Orthorhombic Tb8Gd4Co5Bi from first principles

The starting structure is that of Tb12Co5Bi (Immm), with the Tb on one of its sites replaced by Gd.

VASP relaxed the atoms and the lattice in PBE+U, with PBE PAW potentials (Co, Gd, Tb_3, Bi), a 520 eV cutoff, Gaussian smearing of 0.1 eV, U = 6 eV on Gd f and 4×4×4 k-points along the computed cell's own vectors. The spins are collinear and spin–orbit coupling is left out, so no moment has an orbital part. An atom's moment is the part within a sphere round it, so the atoms' moments needn't add up to the cell's. In a test, such moments on V to Ni lay typically 0.2 to 0.4 μB from measured ordered moments. In a test, a search of spin orders like the one below ended with antiparallel spins for three in four known antiferromagnets, and with parallel ones for seven in eight ferromagnets.

Computing times, on virtual CPUs of a shared Intel Xeon server
Method | k-points | Work | Runs | Total CPU time
PBE+U (VASP) | 4×4×4 | 1 cell of 18 atoms, relaxed | 8 | 42 h
A total includes any relaxation, mostly from another method's geometry, and further runs for band edges, spin states, other properties or references, whose cells and meshes can differ.

The 4f electrons of Tb are frozen in the core, as in Tb³⁺, so no computed moment includes theirs. By Hund's rules the free ion has 9 μB, from spin and orbit together, and a crystal's field can lower that. The PBE+U formation energy is against the pure elements, each relaxed by the same method, and has no fitted corrections. In a test on known compounds, such values lay typically 0.05 eV per atom from measured enthalpies, and over 0.18 in one case of ten. It doesn't show whether the crystal is stable against other compounds.

Net spin moment of the 18-atom cell, without the 4f electrons of Tb: PBE+U gives 28.26 μB
Formation energy: PBE+U gives −0.248 eV/atom
Volume: PBE+U gives 25.22 Å³ per atom

In PBE+U the state given has antiparallel spins that don't cancel, and no gap or one of under 0.1 eV. Its spins started with sizes of 2.5 μB on Co and 7 μB on Gd. The crystal was first relaxed from a start with the spin of Gd opposed to those of the 3d metals, and two other patterns of signs were then tried at that geometry. The first state is the one given. The nearest other had antiparallel spins that cancel, and lay 4 meV per atom of Co or Gd above it. So small a difference leaves the true order open. The relaxation kept the symmetry of the atoms and their starting spins. Any distortions of under 0.02 Å were then averaged out.

The crystal is orthorhombic, Immm (No. 71), with a = 9.496 Å, b = 9.581 Å, c = 9.980 Å. These and the sites are of the conventional cell, and the computed one has 18 atoms.

Element | Site | Position | Spin moment in PBE+U, without the 4f electrons of Tb (μB)
Co | 4g | 0, 0.3789, 0 | −0.46
Co | 4j | 1/2, 0, 0.1109 | −0.14
Co | 2a | 0, 0, 0 | −0.79
Gd | 8l | 0, 0.1942, 0.2052 | 7.00
Tb | 8n | 0.2918, 0.1828, 0 | 0.04
Tb | 8m | 0.3094, 0, 0.3124 | 0.06
Bi | 2c | 0, 0, 1/2 | −0.02